Relaxed structures: CrV2CN2

In CrV2CN2, every Cr atom was replaced by Ti or W. Each began in the structure of CrV2CN2, and the atoms and the lattice relaxed within its symmetry.

TiV2CN2 (I4/mmm), relaxed in HSE06:
{"group": "I4/mmm", "cell": {"a": 2.938, "c": 12.327}, "sites": [["C", "2a", 0, 0, 0], ["N", "4e", 0, 0, 0.3307], ["Ti", "2b", 0, 0, 0.5], ["V", "4e", 0, 0, 0.1597]]}

WV2CN2 (Fmmm), held on the lattice of CrV2CN2, relaxed in PBEsol:
{"group": "Fmmm", "cell": {"a": 4.065, "b": 4.068, "c": 12.347}, "sites": [["C", "4a", 0, 0, 0], ["N", "8i", 0, 0, 0.3295], ["V", "8i", 0, 0, 0.1661], ["W", "4b", 0, 0, 0.5]]}

WV2CN2 (Fmmm), held on the lattice of CrV2CN2, relaxed in HSE06:
{"group": "Fmmm", "cell": {"a": 4.105, "b": 4.109, "c": 12.526}, "sites": [["C", "4a", 0, 0, 0], ["N", "8i", 0, 0, 0.3295], ["V", "8i", 0, 0, 0.1639], ["W", "4b", 0, 0, 0.5]]}
